EuIr12B6 (R-3m)

The starting structure is that of NdCo12B6 (R-3m), with Nd replaced by Eu, and Co replaced by Ir.

Method
VASP relaxed the atoms and the lattice in PBE+U, with PBE PAW potentials (B, Eu, Ir), a 520 eV cutoff, Gaussian smearing of 0.1 eV, U = 6 eV on Eu f and 5×5×5 k-points along the computed cell's own vectors. The spins are collinear and spin–orbit coupling is left out, so no moment has an orbital part. An atom's moment is the part within a sphere round it, so the atoms' moments needn't add up to the cell's.

Computing times, on virtual CPUs of a shared server
Method | k-points | Work | Runs | Total CPU time
PBE+U (VASP) | 5×5×5 | 1 cell of 19 atoms, relaxed | 2 | 7.2 h
A total includes any relaxation, mostly from another method's geometry, and further runs for band edges, spin states, other properties or references, whose cells and meshes can differ.

The PBE+U formation energy is against the pure elements, each relaxed by the same method, and has no fitted corrections. In a test on known compounds, such values lay typically 0.05 eV per atom from measured enthalpies, and over 0.18 in one case of ten. It doesn't show whether the crystal is stable against other compounds.

Results
Property | Method and value
Net spin moment of the 19-atom cell | PBE+U gives 6.83 μB
Formation energy | PBE+U gives −0.238 eV/atom
Volume | PBE+U gives 13.24 Å³ per atom

In PBE+U the state given has parallel spins, and no gap or one of under 0.1 eV. Its spins started with sizes of 7 μB on Eu. The crystal was relaxed from a start with parallel spins. No other order was tried, so the true one is left open. The relaxation kept the symmetry of the atoms and their starting spins. Any distortions of under 0.02 Å were then averaged out.

Structure
The crystal is trigonal, R-3m (No. 166, hexagonal axes), with a = 10.297 Å, c = 8.222 Å. These and the sites are of the conventional cell, and the computed one has 19 atoms.

Element | Site | Position | Spin moment in PBE+U (μB)
B | 18h | 0.1878, 0.3756, 0.0417 | 0.00
Eu | 3a | 0, 0, 0 | 6.69
Ir | 18h | 0.0878, 0.1756, 0.3609 | −0.02
Ir | 18g | 0, 0.3650, 1/2 | −0.01